Relaxed structures: NbCo2

In NbCo2, one Nb atom in 8 was replaced by Ti, V or Ta. All runs used one cell of 24 atoms, in which the atoms and the lattice relaxed.

Ti substituting for Nb in NbCo2 (Fd-3m), 1 in 8, relaxed in PBEsol (VASP):
{"group": "P-43m", "cell": {"a": 6.626}, "sites": [["Co", "4e", 0.3751, 0.3751, 0.3751], ["Co", "12i", 0.1249, 0.1249, 0.374], ["Nb", "3c", 0, 0.5, 0.5], ["Nb", "4e", 0.2476, 0.2476, 0.7524], ["Ti", "1a", 0, 0, 0]]}

V substituting for Nb in NbCo2 (Fd-3m), 1 in 8, spin-polarized, relaxed in PBEsol (VASP):
{"group": "P-43m", "cell": {"a": 6.613}, "sites": [["Co", "4e", 0.3756, 0.3756, 0.3756], ["Co", "12i", 0.1244, 0.1244, 0.3726], ["Nb", "3c", 0, 0.5, 0.5], ["Nb", "4e", 0.2427, 0.2427, 0.7573], ["V", "1a", 0, 0, 0]]}

Ta substituting for Nb in NbCo2 (Fd-3m), 1 in 8, relaxed in PBEsol (VASP):
{"group": "P-43m", "cell": {"a": 6.638}, "sites": [["Co", "4e", 0.375, 0.375, 0.375], ["Co", "12i", 0.1248, 0.1248, 0.3743], ["Nb", "3c", 0, 0.5, 0.5], ["Nb", "4e", 0.2507, 0.2507, 0.7493], ["Ta", "1a", 0, 0, 0]]}
